Fe2Co3Pt3 (R-3m)

This crystal was modelled from Fe2Co3Ni3 (R-3m; itself made from Ni3Fe by substitution) by replacing Ni by Pt.

How was it computed?
PBEsol: plane-wave DFT (VASP), gave the structure
SevenNet-0: machine-learned potential, relaxed for itself

Computing times, on virtual CPUs of a shared server
Method | k-points | One run
PBEsol (VASP) | 11×11×11 | 2.6 min on 8 CPUs
SevenNet-0 | n/a | under 1 s on 1 CPU
One run is the wall time to compute the 8-atom cell from scratch, at fixed geometry with those k-points, plus any analysis of its bands, orbitals and charges, which differs between methods.

A machine-learned potential finds that this structure, once disturbed, distorts and gains at least 75 meV per atom. The density of states is a broadened average over interpolated bands, and can be 20% or more from the value at the Fermi level itself. The spins were started parallel, and another order may lie lower.

Where are the atoms?
The crystal is trigonal (R-3m). Its primitive cell in extended XYZ format, in Å:
8
Lattice="4.1575 0 0 -2.0787 -3.6005 0 0 2.4003 -6.7616" pbc="T T T"
Fe 2.079 -1.2 -1.414
Fe 0 0 -5.347
Co 2.079 1.2 -5.687
Co 0 -2.4 -1.075
Co 2.079 1.2 -3.381
Pt 0 0 0
Pt 0 0 -2.651
Pt 2.079 -1.2 -4.111

What is known of its stability?
At 0 K, SevenNet-0 finds it unstable against strain.

What does the calculation predict?
Method | Formation energy (eV/atom) | Spin moment per atom (μB) | Volume per atom (Å³) | Density of states at E_F (states/eV per atom)
PBEsol | 0.001 | 1.51 | 12.65 | 1.01
SevenNet-0 | −0.105 | n/a | 13.03 | n/a

It has no band gap in PBEsol, and the states at the Fermi level are mainly Co d and Pt d.